Relaxed structures: Sc4Cu2GaAl

In Sc4Cu2GaAl, one Al atom in 4 was replaced by Si, Zn or Pb. All runs used one cell of 32 atoms, in which the atoms and the lattice relaxed.

Sc4Cu2GaAl (R-3m), relaxed in r2SCAN:
{"group": "R-3m", "cell": {"a": 4.675, "c": 23.058}, "sites": [["Al", "3b", 0, 0, 0.5], ["Cu", "6c", 0, 0, 0.2415], ["Ga", "3a", 0, 0, 0], ["Sc", "6c", 0, 0, 0.1225], ["Sc", "6c", 0, 0, 0.3735]]}

Sc4Cu2GaAl (R-3m), relaxed in PBEsol:
{"group": "R-3m", "cell": {"a": 4.637, "c": 22.852}, "sites": [["Al", "3b", 0, 0, 0.5], ["Cu", "6c", 0, 0, 0.2423], ["Ga", "3a", 0, 0, 0], ["Sc", "6c", 0, 0, 0.1227], ["Sc", "6c", 0, 0, 0.3735]]}

Sc4Cu2GaAl (R-3m), relaxed in HISS:
{"group": "R-3m", "cell": {"a": 4.696, "c": 23.08}, "sites": [["Al", "3b", 0, 0, 0.5], ["Cu", "6c", 0, 0, 0.2434], ["Ga", "3a", 0, 0, 0], ["Sc", "6c", 0, 0, 0.123], ["Sc", "6c", 0, 0, 0.3736]]}

Sc4Cu2GaAl (R-3m), relaxed in HSE06:
{"group": "R-3m", "cell": {"a": 4.704, "c": 23.111}, "sites": [["Al", "3b", 0, 0, 0.5], ["Cu", "6c", 0, 0, 0.2437], ["Ga", "3a", 0, 0, 0], ["Sc", "6c", 0, 0, 0.1232], ["Sc", "6c", 0, 0, 0.3737]]}

Si substituting for Al in Sc4Cu2GaAl (R-3m), 1 in 4, relaxed in r2SCAN:
{"group": "R-3m", "cell": {"a": 9.341, "c": 22.896}, "sites": [["Al", "9e", 0, 0.5, 0], ["Cu", "6c", 0, 0, 0.2578], ["Cu", "18h", 0.0167, 0.5084, 0.2535], ["Ga", "3b", 0, 0, 0.5], ["Ga", "9d", 0, 0.5, 0.5], ["Sc", "6c", 0, 0, 0.1245], ["Sc", "6c", 0, 0, 0.3761], ["Sc", "18h", 0.0027, 0.5013, 0.8735], ["Sc", "18h", 0.0062, 0.5031, 0.6239], ["Si", "3a", 0, 0, 0]]}

Si substituting for Al in Sc4Cu2GaAl (R-3m), 1 in 4, relaxed in PBEsol:
{"group": "R-3m", "cell": {"a": 9.264, "c": 22.704}, "sites": [["Al", "9e", 0, 0.5, 0], ["Cu", "6c", 0, 0, 0.2571], ["Cu", "18h", 0.0155, 0.5077, 0.2531], ["Ga", "3b", 0, 0, 0.5], ["Ga", "9d", 0, 0.5, 0.5], ["Sc", "6c", 0, 0, 0.1243], ["Sc", "6c", 0, 0, 0.376], ["Sc", "18h", 0.0027, 0.5013, 0.8735], ["Sc", "18h", 0.0064, 0.5032, 0.6239], ["Si", "3a", 0, 0, 0]]}

Si substituting for Al in Sc4Cu2GaAl (R-3m), 1 in 4, relaxed in HSE06:
{"group": "R-3m", "cell": {"a": 9.385, "c": 22.99}, "sites": [["Al", "9d", 0, 0.5, 0.5], ["Cu", "6c", 0, 0, 0.2438], ["Cu", "18h", 0.0142, 0.5071, 0.7525], ["Ga", "3a", 0, 0, 0], ["Ga", "9e", 0, 0.5, 0], ["Sc", "6c", 0, 0, 0.1242], ["Sc", "6c", 0, 0, 0.3757], ["Sc", "18h", 0.0023, 0.5012, 0.3738], ["Sc", "18h", 0.0058, 0.5029, 0.1243], ["Si", "3b", 0, 0, 0.5]]}

Zn substituting for Al in Sc4Cu2GaAl (R-3m), 1 in 4, relaxed in r2SCAN:
{"group": "R-3m", "cell": {"a": 9.34, "c": 22.998}, "sites": [["Al", "9e", 0, 0.5, 0], ["Cu", "6c", 0, 0, 0.2581], ["Cu", "18h", 0.0064, 0.5032, 0.2563], ["Ga", "3b", 0, 0, 0.5], ["Ga", "9d", 0, 0.5, 0.5], ["Sc", "6c", 0, 0, 0.125], ["Sc", "6c", 0, 0, 0.3768], ["Sc", "18h", 0.0018, 0.5009, 0.8735], ["Sc", "18h", 0.0052, 0.5026, 0.6234], ["Zn", "3a", 0, 0, 0]]}

Zn substituting for Al in Sc4Cu2GaAl (R-3m), 1 in 4, relaxed in PBEsol:
{"group": "R-3m", "cell": {"a": 9.265, "c": 22.791}, "sites": [["Al", "9e", 0, 0.5, 0], ["Cu", "6c", 0, 0, 0.2573], ["Cu", "18h", 0.0063, 0.5031, 0.2555], ["Ga", "3b", 0, 0, 0.5], ["Ga", "9d", 0, 0.5, 0.5], ["Sc", "6c", 0, 0, 0.125], ["Sc", "6c", 0, 0, 0.3767], ["Sc", "18h", 0.0017, 0.5009, 0.8735], ["Sc", "18h", 0.0052, 0.5026, 0.6235], ["Zn", "3a", 0, 0, 0]]}

Zn substituting for Al in Sc4Cu2GaAl (R-3m), 1 in 4, relaxed in HSE06:
{"group": "R-3m", "cell": {"a": 9.398, "c": 23.09}, "sites": [["Al", "9e", 0, 0.5, 0], ["Cu", "6c", 0, 0, 0.2562], ["Cu", "18h", 0.0037, 0.5019, 0.255], ["Ga", "3b", 0, 0, 0.5], ["Ga", "9d", 0, 0.5, 0.5], ["Sc", "6c", 0, 0, 0.1249], ["Sc", "6c", 0, 0, 0.3763], ["Sc", "18h", 0.0014, 0.5007, 0.8738], ["Sc", "18h", 0.0041, 0.5021, 0.6237], ["Zn", "3a", 0, 0, 0]]}

Pb substituting for Al in Sc4Cu2GaAl (R-3m), 1 in 4, relaxed in r2SCAN:
{"group": "R-3m", "cell": {"a": 9.414, "c": 23.044}, "sites": [["Al", "9e", 0, 0.5, 0], ["Cu", "6c", 0, 0, 0.2583], ["Cu", "18h", 0.0162, 0.5081, 0.2549], ["Ga", "3b", 0, 0, 0.5], ["Ga", "9d", 0, 0.5, 0.5], ["Pb", "3a", 0, 0, 0], ["Sc", "6c", 0, 0, 0.1308], ["Sc", "6c", 0, 0, 0.3766], ["Sc", "18h", 0.0005, 0.5003, 0.1267], ["Sc", "18h", 0.0086, 0.5043, 0.3783]]}

Pb substituting for Al in Sc4Cu2GaAl (R-3m), 1 in 4, relaxed in PBEsol:
{"group": "R-3m", "cell": {"a": 9.336, "c": 22.846}, "sites": [["Al", "9e", 0, 0.5, 0], ["Cu", "6c", 0, 0, 0.2578], ["Cu", "18h", 0.0147, 0.5073, 0.2543], ["Ga", "3b", 0, 0, 0.5], ["Ga", "9d", 0, 0.5, 0.5], ["Pb", "3a", 0, 0, 0], ["Sc", "6c", 0, 0, 0.1308], ["Sc", "6c", 0, 0, 0.3766], ["Sc", "18h", 0.0006, 0.5003, 0.1267], ["Sc", "18h", 0.0088, 0.5044, 0.3783]]}

Pb substituting for Al in Sc4Cu2GaAl (R-3m), 1 in 4, relaxed in HISS:
{"group": "R-3m", "cell": {"a": 9.441, "c": 23.112}, "sites": [["Al", "9e", 0, 0.5, 0], ["Cu", "6c", 0, 0, 0.2571], ["Cu", "18h", 0.013, 0.5065, 0.254], ["Ga", "3b", 0, 0, 0.5], ["Ga", "9d", 0, 0.5, 0.5], ["Pb", "3a", 0, 0, 0], ["Sc", "6c", 0, 0, 0.1306], ["Sc", "6c", 0, 0, 0.3761], ["Sc", "18h", 0.0003, 0.5001, 0.8737], ["Sc", "18h", 0.0095, 0.5047, 0.3779]]}

Pb substituting for Al in Sc4Cu2GaAl (R-3m), 1 in 4, relaxed in HSE06:
{"group": "R-3m", "cell": {"a": 9.456, "c": 23.147}, "sites": [["Al", "9e", 0, 0.5, 0], ["Cu", "6c", 0, 0, 0.2568], ["Cu", "18h", 0.013, 0.5065, 0.2537], ["Ga", "3b", 0, 0, 0.5], ["Ga", "9d", 0, 0.5, 0.5], ["Pb", "3a", 0, 0, 0], ["Sc", "6c", 0, 0, 0.1305], ["Sc", "6c", 0, 0, 0.3761], ["Sc", "18h", 0.0001, 0.5, 0.8738], ["Sc", "18h", 0.0095, 0.5048, 0.3779]]}
